Relaxed structures: Co13Ni3

One point defect at a time was put into Co13Ni3: Co vacancy (site 4 of 7); Ni vacancy (next to 9 Co and 3 Ni). The perfect cell has 32 atoms. Its lattice was held, and the atoms relaxed.

A neutral Co vacancy (site 4 of 7) in Co13Ni3 (Amm2), 32-atom cell, spin-polarized, relaxed in r2SCAN:
31
Lattice="4.9316 -4.0077 -4.2971 -4.9316 4.0077 -4.2971 4.9316 4.0077 4.2971" pbc="T T T"
Ni 1.231 0 -6.441
Co -2.489 2.025 -5.721
Co -0.001 2.005 -5.724
Co 2.465 2.006 -5.711
Co 0.013 0 -4.283
Co 2.452 0 -4.263
Co 3.71 -2.014 -3.573
Co -1.235 2.015 -3.575
Co 3.71 2.014 -3.573
Co 1.241 1.976 -3.544
Co 6.186 0 -2.152
Ni 1.237 4.008 -2.158
Co 3.637 0 -2.13
Ni -1.233 4.008 -2.142
Ni 3.697 4.008 -2.144
Co 0.007 1.981 -1.448
Co 2.443 1.983 -1.424
Co 4.931 2.003 -1.427
Co 7.396 2.002 -1.414
Co 0.007 6.034 -1.448
Co 0.015 0 -0.026
Ni 2.449 0 -0.004
Co 4.938 0 -0.02
Ni 7.393 0 0
Co -0.005 4.008 -0.023
Co 2.474 4.008 -0.01
Co 1.234 2.002 0.726
Co 3.697 1.993 0.722
Co 1.234 6.013 0.726
Co 6.173 2.032 0.753
Co 3.729 4.008 2.151

A neutral Co vacancy (site 4 of 7) in Co13Ni3 (Amm2), 32-atom cell, spin-polarized, relaxed in PBEsol:
31
Lattice="4.9228 -3.9684 -4.2505 -4.9228 3.9684 -4.2505 4.9228 3.9684 4.2505" pbc="T T T"
Ni 1.23 0 -6.371
Co -2.483 2.006 -5.674
Co 0 1.993 -5.665
Co 2.459 1.985 -5.66
Co 0.015 0 -4.226
Co 2.44 0 -4.216
Co 0.007 3.968 -4.247
Ni 2.455 3.968 -4.247
Co 3.692 -1.983 -3.536
Co -1.232 1.985 -3.536
Co 1.232 1.963 -3.512
Co 3.692 1.983 -3.536
Co 3.674 0 -2.115
Co 6.158 0 -2.123
Ni -1.23 3.968 -2.105
Ni 1.23 3.968 -2.118
Ni 3.696 3.968 -2.113
Co 0.014 1.955 -1.43
Co 2.44 1.962 -1.423
Co 4.923 1.976 -1.414
Co 7.382 1.983 -1.409
Co 0.014 5.981 -1.43
Co 0.015 0 -0.026
Ni 2.452 0 -0.014
Co -0.003 3.968 -0.002
Co 2.468 3.968 -0.002
Co 1.234 1.983 0.703
Co 3.691 1.983 0.714
Co 6.155 2.006 0.739
Co 1.234 5.954 0.703
Co 3.707 3.968 2.133

A neutral Ni vacancy (next to 9 Co and 3 Ni) in Co13Ni3 (Amm2), 32-atom cell, spin-polarized, relaxed in r2SCAN:
31
Lattice="4.9316 -4.0077 -4.2971 -4.9316 4.0077 -4.2971 4.9316 4.0077 4.2971" pbc="T T T"
Co 0.018 0 -8.572
Co 0.036 1.938 -5.755
Co 2.448 -1.988 -5.728
Co -2.464 2.008 -5.706
Co 2.448 1.988 -5.728
Co 2.434 0 -4.339
Ni -2.478 4.008 -4.262
Co 3.696 -2.002 -3.566
Co -1.226 2.017 -3.575
Co 1.229 2.006 -3.58
Co 3.696 2.002 -3.566
Ni -1.241 4.008 -2.153
Ni 1.233 4.008 -2.159
Ni 3.683 4.008 -2.152
Co 1.25 0 -2.129
Co 3.697 0 -2.118
Co 6.175 0 -2.137
Co 4.968 2.07 -1.458
Co 0.006 2.008 -1.425
Co 2.468 1.999 -1.409
Co 0.006 6.008 -1.425
Co 4.932 0 -0.033
Ni 7.401 0 -0.006
Co -0.002 4.008 -0.015
Co 2.442 4.008 0.006
Co 4.923 4.008 -0.016
Co 3.706 1.991 0.722
Co 6.16 2.002 0.717
Co 1.236 1.977 0.752
Co 1.236 6.038 0.752
Co 3.692 4.008 2.172

A neutral Ni vacancy (next to 9 Co and 3 Ni) in Co13Ni3 (Amm2), 32-atom cell, spin-polarized, relaxed in PBEsol:
31
Lattice="4.9228 -3.9684 -4.2505 -4.9228 3.9684 -4.2505 4.9228 3.9684 4.2505" pbc="T T T"
Co 0.013 0 -8.465
Co 2.443 -1.962 -5.678
Co -2.463 1.986 -5.659
Co 0.026 1.957 -5.688
Co 2.443 1.962 -5.678
Co -0.001 0 -4.252
Co 2.447 0 -4.266
Co 4.927 0 -4.235
Ni -2.472 3.968 -4.221
Co 3.691 -1.986 -3.537
Co -1.232 1.991 -3.539
Co 1.23 1.978 -3.547
Co 3.691 1.986 -3.537
Co 1.239 0 -2.112
Co 3.688 0 -2.113
Co 6.16 0 -2.117
Ni -1.24 3.968 -2.118
Ni 1.229 3.968 -2.122
Ni 3.693 3.968 -2.115
Co 0.003 1.978 -1.413
Co 2.46 1.982 -1.408
Co 4.949 2.012 -1.438
Co 0.003 5.958 -1.413
Co 4.919 0 -0.016
Ni 7.384 0 -0.01
Co 2.451 3.968 0.014
Co 1.234 1.97 0.734
Co 3.691 1.977 0.711
Co 6.153 1.99 0.703
Co 1.234 5.967 0.734
Co 3.693 3.968 2.141
